Relaxed structures: ZrTiN2

In ZrTiN2, one Ti atom in 7 was replaced by Mo, Sn or W. All runs used one cell of 28 atoms, in which the atoms and the lattice relaxed.

Mo substituting for Ti in ZrTiN2 (R-3m), 1 in 7, relaxed in PBE (VASP):
{"group": "R-3", "cell": {"a": 8.333, "c": 15.24}, "sites": [["Mo", "3a", 0, 0, 0], ["N", "6c", 0, 0, 0.2551], ["N", "18f", 0.0486, 0.8101, 0.4115], ["N", "18f", 0.0498, 0.8034, 0.921], ["Ti", "18f", 0.0473, 0.8093, 0.6676], ["Zr", "3b", 0, 0, 0.5], ["Zr", "18f", 0.0497, 0.8132, 0.1646]]}

Sn substituting for Ti in ZrTiN2 (R-3m), 1 in 7, relaxed in PBE (VASP):
{"group": "R-3", "cell": {"a": 8.387, "c": 15.397}, "sites": [["N", "6c", 0, 0, 0.2522], ["N", "18f", 0.0453, 0.2385, 0.4115], ["N", "18f", 0.0491, 0.2405, 0.9207], ["Sn", "3a", 0, 0, 0], ["Ti", "18f", 0.0424, 0.2228, 0.6661], ["Zr", "3b", 0, 0, 0.5], ["Zr", "18f", 0.0527, 0.2427, 0.1692]]}

W substituting for Ti in ZrTiN2 (R-3m), 1 in 7, relaxed in PBE (VASP):
{"group": "R-3", "cell": {"a": 8.315, "c": 15.293}, "sites": [["N", "6c", 0, 0, 0.2556], ["N", "18f", 0.0478, 0.8095, 0.4111], ["N", "18f", 0.048, 0.806, 0.9218], ["Ti", "18f", 0.0472, 0.8102, 0.6673], ["W", "3a", 0, 0, 0], ["Zr", "3b", 0, 0, 0.5], ["Zr", "18f", 0.0484, 0.8108, 0.1663]]}
